Relaxed structures: Mg7In2Ga

One point defect at a time was put into Mg7In2Ga: Mg vacancy (next to 4 In and 6 Mg); Ga vacancy. The perfect cell has 70 atoms. Its lattice was held, and the atoms relaxed.

Mg7In2Ga (P3m1), relaxed in r2SCAN:
{"group": "P3m1", "cell": {"a": 4.808, "c": 11.625}, "sites": [["Ga", "1a", 0, 0, 0.9036], ["In", "1b", "1/3", "2/3", 0.5864], ["In", "1c", "2/3", "1/3", 0.2422], ["Mg", "1a", 0, 0, 0.1533], ["Mg", "1a", 0, 0, 0.653], ["Mg", "1b", "1/3", "2/3", 0.3232], ["Mg", "1b", "1/3", "2/3", 0.8571], ["Mg", "1c", "2/3", "1/3", 0.0002], ["Mg", "1c", "2/3", "1/3", 0.4853], ["Mg", "1c", "2/3", "1/3", 0.747]]}

Mg7In2Ga (P3m1), relaxed in PBEsol:
{"group": "P3m1", "cell": {"a": 4.806, "c": 11.556}, "sites": [["Ga", "1a", 0, 0, 0.9017], ["In", "1b", "1/3", "2/3", 0.2423], ["In", "1c", "2/3", "1/3", 0.5875], ["Mg", "1a", 0, 0, 0.1529], ["Mg", "1a", 0, 0, 0.6491], ["Mg", "1b", "1/3", "2/3", 0.0003], ["Mg", "1b", "1/3", "2/3", 0.4854], ["Mg", "1b", "1/3", "2/3", 0.7473], ["Mg", "1c", "2/3", "1/3", 0.3232], ["Mg", "1c", "2/3", "1/3", 0.8615]]}

A neutral Mg vacancy (next to 4 In and 6 Mg) in Mg7In2Ga (P3m1), 70-atom cell, relaxed in r2SCAN:
{"group": "P3", "cell": {"a": 12.72, "c": 11.625}, "sites": [["Ga", "1b", "1/3", "2/3", 0.9165], ["Ga", "3d", 0.0523, 0.8155, 0.8981], ["Ga", "3d", 0.476, 0.1007, 0.917], ["In", "1a", 0, 0, 0.3799], ["In", "1c", "2/3", "1/3", 0.2543], ["In", "3d", 0.0936, 0.6171, 0.2437], ["In", "3d", 0.1466, 0.4233, 0.5898], ["In", "3d", 0.2282, 0.0449, 0.2474], ["In", "3d", 0.42, 0.279, 0.5981], ["Mg", "1a", 0, 0, 0.8437], ["Mg", "1b", "1/3", "2/3", 0.1606], ["Mg", "1b", "1/3", "2/3", 0.6728], ["Mg", "1c", "2/3", "1/3", 0.0124], ["Mg", "1c", "2/3", "1/3", 0.4981], ["Mg", "1c", "2/3", "1/3", 0.7594], ["Mg", "3d", 0.0348, 0.8618, 0.6151], ["Mg", "3d", 0.0466, 0.8068, 0.1538], ["Mg", "3d", 0.0896, 0.6625, 0.7408], ["Mg", "3d", 0.095, 0.6131, 0.4881], ["Mg", "3d", 0.1008, 0.6242, 0.9994], ["Mg", "3d", 0.1354, 0.4416, 0.8558], ["Mg", "3d", 0.1457, 0.4284, 0.3239], ["Mg", "3d", 0.2328, 0.0449, 0.0039], ["Mg", "3d", 0.2479, 0.0506, 0.7527], ["Mg", "3d", 0.2645, 0.0517, 0.4846], ["Mg", "3d", 0.4274, 0.2862, 0.3291], ["Mg", "3d", 0.4303, 0.2886, 0.8746], ["Mg", "3d", 0.4758, 0.0966, 0.162], ["Mg", "3d", 0.4826, 0.0862, 0.6685]]}

A neutral Mg vacancy (next to 4 In and 6 Mg) in Mg7In2Ga (P3m1), 70-atom cell, relaxed in PBEsol:
{"group": "P3", "cell": {"a": 12.715, "c": 11.556}, "sites": [["Ga", "1b", "1/3", "2/3", 0.086], ["Ga", "3d", 0.0519, 0.2361, 0.1039], ["Ga", "3d", 0.4764, 0.3761, 0.0841], ["In", "1a", 0, 0, 0.6177], ["In", "1c", "2/3", "1/3", 0.7442], ["In", "3d", 0.093, 0.4774, 0.7561], ["In", "3d", 0.1476, 0.7247, 0.4089], ["In", "3d", 0.2248, 0.1809, 0.7525], ["In", "3d", 0.4201, 0.1406, 0.4], ["Mg", "1a", 0, 0, 0.1575], ["Mg", "1b", "1/3", "2/3", 0.3302], ["Mg", "1b", "1/3", "2/3", 0.8393], ["Mg", "1c", "2/3", "1/3", 0.2386], ["Mg", "1c", "2/3", "1/3", 0.5001], ["Mg", "1c", "2/3", "1/3", 0.9859], ["Mg", "3d", 0.0357, 0.1746, 0.3917], ["Mg", "3d", 0.046, 0.2413, 0.8483], ["Mg", "3d", 0.0883, 0.4286, 0.2581], ["Mg", "3d", 0.0951, 0.4835, 0.5115], ["Mg", "3d", 0.1016, 0.4785, 0.0003], ["Mg", "3d", 0.1356, 0.6967, 0.1414], ["Mg", "3d", 0.1465, 0.719, 0.6766], ["Mg", "3d", 0.2313, 0.1881, 0.9964], ["Mg", "3d", 0.2468, 0.1944, 0.2485], ["Mg", "3d", 0.269, 0.216, 0.5161], ["Mg", "3d", 0.4268, 0.1406, 0.6708], ["Mg", "3d", 0.4292, 0.1415, 0.1181], ["Mg", "3d", 0.4736, 0.3768, 0.8374], ["Mg", "3d", 0.4818, 0.3951, 0.3335]]}

A neutral Ga vacancy in Mg7In2Ga (P3m1), 70-atom cell, relaxed in r2SCAN:
{"group": "P3", "cell": {"a": 12.72, "c": 11.625}, "sites": [["Ga", "3d", 0.1395, 0.42, 0.8958], ["Ga", "3d", 0.4262, 0.2823, 0.9054], ["In", "1b", "1/3", "2/3", 0.2335], ["In", "1c", "2/3", "1/3", 0.5846], ["In", "3d", 0.0479, 0.8152, 0.2395], ["In", "3d", 0.1002, 0.6246, 0.5764], ["In", "3d", 0.2374, 0.0544, 0.5952], ["In", "3d", 0.4756, 0.095, 0.2459], ["Mg", "1a", 0, 0, 0.1273], ["Mg", "1a", 0, 0, 0.6741], ["Mg", "1b", "1/3", "2/3", 0.4752], ["Mg", "1b", "1/3", "2/3", 0.7362], ["Mg", "1b", "1/3", "2/3", 0.9915], ["Mg", "1c", "2/3", "1/3", 0.3241], ["Mg", "1c", "2/3", "1/3", 0.8508], ["Mg", "3d", 0.0502, 0.8162, 0.484], ["Mg", "3d", 0.0529, 0.8037, 0.7462], ["Mg", "3d", 0.0537, 0.7844, 0.0027], ["Mg", "3d", 0.0907, 0.6056, 0.8446], ["Mg", "3d", 0.0963, 0.6221, 0.3165], ["Mg", "3d", 0.1394, 0.4297, 0.6418], ["Mg", "3d", 0.1404, 0.4289, 0.1524], ["Mg", "3d", 0.1971, 0.0409, 0.8836], ["Mg", "3d", 0.2379, 0.049, 0.3246], ["Mg", "3d", 0.43, 0.2854, 0.1583], ["Mg", "3d", 0.4397, 0.3051, 0.6575], ["Mg", "3d", 0.4442, 0.0964, 0.7569], ["Mg", "3d", 0.4755, 0.0965, 0.4896], ["Mg", "3d", 0.4768, 0.097, 0.0036]]}

A neutral Ga vacancy in Mg7In2Ga (P3m1), 70-atom cell, relaxed in PBEsol:
{"group": "P3", "cell": {"a": 12.715, "c": 11.556}, "sites": [["Ga", "3d", 0.1396, 0.7202, 0.107], ["Ga", "3d", 0.4253, 0.1447, 0.0958], ["In", "1b", "1/3", "2/3", 0.7683], ["In", "1c", "2/3", "1/3", 0.4138], ["In", "3d", 0.0476, 0.2304, 0.7604], ["In", "3d", 0.1003, 0.476, 0.4241], ["In", "3d", 0.2365, 0.1819, 0.4035], ["In", "3d", 0.4762, 0.3817, 0.7539], ["Mg", "1a", 0, 0, 0.3227], ["Mg", "1a", 0, 0, 0.8767], ["Mg", "1b", "1/3", "2/3", 0.0106], ["Mg", "1b", "1/3", "2/3", 0.2653], ["Mg", "1b", "1/3", "2/3", 0.5264], ["Mg", "1c", "2/3", "1/3", 0.1467], ["Mg", "1c", "2/3", "1/3", 0.6757], ["Mg", "3d", 0.0502, 0.2334, 0.5154], ["Mg", "3d", 0.0536, 0.2485, 0.2521], ["Mg", "3d", 0.0544, 0.2731, 0.9963], ["Mg", "3d", 0.0905, 0.4854, 0.1548], ["Mg", "3d", 0.0966, 0.473, 0.6848], ["Mg", "3d", 0.1392, 0.7104, 0.3639], ["Mg", "3d", 0.1396, 0.711, 0.8486], ["Mg", "3d", 0.1966, 0.1556, 0.1074], ["Mg", "3d", 0.2389, 0.1897, 0.6738], ["Mg", "3d", 0.4295, 0.1455, 0.8414], ["Mg", "3d", 0.4386, 0.1342, 0.3454], ["Mg", "3d", 0.4427, 0.3471, 0.2432], ["Mg", "3d", 0.4757, 0.3784, 0.5099], ["Mg", "3d", 0.479, 0.3819, 0.9967]]}
